Monoclinic Pd2CoNiO4 from first principles

The starting structure is that of PdCoO2 (R-3m), with 1/2 of the Co replaced by Ni in one ordered arrangement.

How was it computed?
Structure relaxed by PBEsol in the program VASP. Relaxed separately: the machine-learned potential PET-OMat-S.

Computing times, on virtual CPUs of a shared server
Method | k-points | One run
PBEsol (VASP) | 8×13×6 | 3.8 min on 6 CPUs
PET-OMat-S | n/a | under 1 s on 1 CPU
One run is the wall time to compute the 8-atom cell from scratch, at fixed geometry with those k-points, plus any analysis of its bands, orbitals and charges, which differs between methods.

The density of states is a broadened average over interpolated bands, and can be 20% or more from the value at the Fermi level itself. PBEsol often misses the gap of magnetic compounds like this one. The spins were started parallel, and another order may lie lower.

What does the calculation predict?
Property | PBEsol | PET-OMat-S
Formation energy (eV/atom) | −0.843 | n/a
Spin moment per atom (μB) | 0.11 | n/a
Volume per atom (Å³) | 10.26 | 10.92
Bulk modulus (GPa) | n/a | 171
Density of states at E_F (states/eV per atom) | 0.53 | n/a

It has no band gap in PBEsol.

What is known of its stability?
At 0 K, PET-OMat-S finds no imaginary vibration in a supercell of 32 atoms.

Where are the atoms?
The crystal is monoclinic (P2/m). Its primitive cell in extended XYZ format, in Å:
8
Lattice="-1.3127 0 -4.7315 0 2.833 0 6.1238 0 0" pbc="T T T"
O 2.914 0 -4.181
O 1.897 0 -0.55
O 3.55 1.416 -1.865
O 1.261 1.416 -2.867
Co 2.406 0 -2.366
Ni 3.062 1.416 0
Pd 0 0 0
Pd -0.656 1.416 -2.366